Monoclinic Hf3Zr3Ga2O2 from first principles

Hf3Zr3Ga2O2 was built from Zr3GaO (Cmcm) by replacing 50% of the Zr by Hf in an ordered pattern.

Method
The geometry is from r2SCAN (our DFT code, 500 eV cutoff) under symmetry constraints. Single-point runs followed with the hybrid HSEsol+SOC (our DFT code). Values from the hybrid HSE06 (our DFT code) and PBEsol (our DFT code) follow a separate relaxation.

Computing times, on virtual CPUs of a shared AMD EPYC server
Method | k-points | One run
r2SCAN (our DFT code) | 9×9×4 | 3.6 min on 1 CPU
r2SCAN (VASP) | 9×9×4 | not given
PBEsol (our DFT code) | 9×9×4 | 2.2 min on 1 CPU
r2SCAN (our DFT code, second run) | 9×9×4 | 1.9 min on 1 CPU
HSEsol+SOC (our DFT code) | 9×9×4 | 12 min on 16 CPUs
HSE06 (our DFT code) | 9×9×4 | 1.7 min on 12 CPUs
One run is the wall time to compute the 10-atom cell from scratch, at fixed geometry with those k-points, plus any analysis of its bands, orbitals and charges, which differs between methods.

HSE06 tends to make a metal's bands too wide and its moments too large, so a GGA is often nearer to measurement. HSEsol+SOC tends to make a metal's bands too wide and its moments too large, so a GGA is often nearer to measurement. HSEsol is HSE06's screened hybrid on PBEsol in place of PBE. The density of states is a broadened average over interpolated bands, and can be 20% or more from the value at the Fermi level itself.

Structure
The crystal is monoclinic (Cm). Its primitive cell in fractional coordinates:
a, b, c = 5.812, 5.812, 8.677 Å; α, β, γ = 90.02°, 89.98°, 145.56°
O 0.9962 0.0038 0.998
O 0.001 0.999 0.5001
Ga 0.2526 0.7474 0.2515
Ga 0.7488 0.2512 0.749
Zr 0.9467 0.0533 0.2504
Zr 0.0537 0.9463 0.7502
Zr 0.6333 0.3667 0.0499
Hf 0.3658 0.6342 0.9502
Hf 0.367 0.633 0.5492
Hf 0.635 0.365 0.4515

Properties
Property | r2SCAN | HSE06 | PBEsol | HSEsol+SOC
Formation energy (eV/atom) | −1.440 | −1.375 | −1.397 | n/a
Volume per atom (Å³) | 16.58 | 16.56 | 16.22 | n/a
Density of states within 0.4 eV of E_F (states/eV per atom) | 0.50 | 0.40 | 0.54 | 0.40

It has no band gap in r2SCAN, and the states at the Fermi level are mainly Zr d and Hf d. It has none in HSEsol+SOC or HSE06 either.

Stability
Its r2SCAN energy of mixing from Zr3GaO and Hf3GaO in the Cmcm structure is +4 meV/atom.